Relaxed structures: PdAl2

In PdAl2, one Al atom in 16 was replaced by Sc or Zr. All runs used one cell of 24 atoms, in which the atoms and the lattice relaxed.

Sc substituting for Al in PdAl2 (Fm-3m), 1 in 16, relaxed in r2SCAN (our DFT code):
{"group": "F-43m", "cell": {"a": 11.881}, "sites": [["Al", "4b", 0, 0, 0.5], ["Al", "4c", 0.25, 0.25, 0.25], ["Al", "4d", 0.25, 0.25, 0.75], ["Al", "24f", 0, 0, 0.2569], ["Al", "24g", 0.0023, 0.25, 0.75], ["Pd", "16e", 0.1253, 0.1253, 0.6253], ["Pd", "16e", 0.1279, 0.1279, 0.1279], ["Sc", "4a", 0, 0, 0]]}

Sc substituting for Al in PdAl2 (Fm-3m), 1 in 16, relaxed in PBEsol (VASP):
{"group": "F-43m", "cell": {"a": 11.847}, "sites": [["Al", "4b", 0, 0, 0.5], ["Al", "4c", 0.25, 0.25, 0.25], ["Al", "4d", 0.25, 0.25, 0.75], ["Al", "24f", 0, 0, 0.2561], ["Al", "24g", 0.0021, 0.25, 0.75], ["Pd", "16e", 0.1253, 0.1253, 0.6253], ["Pd", "16e", 0.1277, 0.1277, 0.1277], ["Sc", "4a", 0, 0, 0]]}

Sc substituting for Al in PdAl2 (Fm-3m), 1 in 16, relaxed in r2SCAN-L (VASP):
{"group": "F-43m", "cell": {"a": 11.896}, "sites": [["Al", "4b", 0, 0, 0.5], ["Al", "4c", 0.25, 0.25, 0.25], ["Al", "4d", 0.25, 0.25, 0.75], ["Al", "24f", 0, 0, 0.2564], ["Al", "24g", 0.0026, 0.25, 0.75], ["Pd", "16e", 0.1253, 0.1253, 0.6253], ["Pd", "16e", 0.1279, 0.1279, 0.1279], ["Sc", "4a", 0, 0, 0]]}

Sc substituting for Al in PdAl2 (Fm-3m), 1 in 16, relaxed in r2SCAN+D3(BJ)-ATM (our DFT code):
{"group": "F-43m", "cell": {"a": 11.841}, "sites": [["Al", "4b", 0, 0, 0.5], ["Al", "4c", 0.25, 0.25, 0.25], ["Al", "4d", 0.25, 0.25, 0.75], ["Al", "24f", 0, 0, 0.2568], ["Al", "24g", 0.0023, 0.25, 0.75], ["Pd", "16e", 0.1254, 0.1254, 0.6254], ["Pd", "16e", 0.1279, 0.1279, 0.1279], ["Sc", "4a", 0, 0, 0]]}

Zr substituting for Al in PdAl2 (Fm-3m), 1 in 16, relaxed in r2SCAN (our DFT code):
{"group": "F-43m", "cell": {"a": 11.896}, "sites": [["Al", "4b", 0, 0, 0.5], ["Al", "4c", 0.25, 0.25, 0.25], ["Al", "4d", 0.25, 0.25, 0.75], ["Al", "24f", 0, 0, 0.2579], ["Al", "24g", 0.0023, 0.25, 0.75], ["Pd", "16e", 0.1254, 0.1254, 0.6254], ["Pd", "16e", 0.1279, 0.1279, 0.1279], ["Zr", "4a", 0, 0, 0]]}

Zr substituting for Al in PdAl2 (Fm-3m), 1 in 16, relaxed in PBEsol (VASP):
{"group": "F-43m", "cell": {"a": 11.86}, "sites": [["Al", "4b", 0, 0, 0.5], ["Al", "4c", 0.25, 0.25, 0.25], ["Al", "4d", 0.25, 0.25, 0.75], ["Al", "24f", 0, 0, 0.2572], ["Al", "24g", 0.0022, 0.25, 0.75], ["Pd", "16e", 0.1254, 0.1254, 0.6254], ["Pd", "16e", 0.1277, 0.1277, 0.1277], ["Zr", "4a", 0, 0, 0]]}

Zr substituting for Al in PdAl2 (Fm-3m), 1 in 16, relaxed in r2SCAN-L (VASP):
{"group": "F-43m", "cell": {"a": 11.911}, "sites": [["Al", "4b", 0, 0, 0.5], ["Al", "4c", 0.25, 0.25, 0.25], ["Al", "4d", 0.25, 0.25, 0.75], ["Al", "24f", 0, 0, 0.2572], ["Al", "24g", 0.0027, 0.25, 0.75], ["Pd", "16e", 0.1254, 0.1254, 0.6254], ["Pd", "16e", 0.1282, 0.1282, 0.1282], ["Zr", "4a", 0, 0, 0]]}

Zr substituting for Al in PdAl2 (Fm-3m), 1 in 16, relaxed in r2SCAN+D3(BJ)-ATM (our DFT code):
{"group": "F-43m", "cell": {"a": 11.856}, "sites": [["Al", "4b", 0, 0, 0.5], ["Al", "4c", 0.25, 0.25, 0.25], ["Al", "4d", 0.25, 0.25, 0.75], ["Al", "24f", 0, 0, 0.2578], ["Al", "24g", 0.0024, 0.25, 0.75], ["Pd", "16e", 0.1254, 0.1254, 0.6254], ["Pd", "16e", 0.128, 0.128, 0.128], ["Zr", "4a", 0, 0, 0]]}
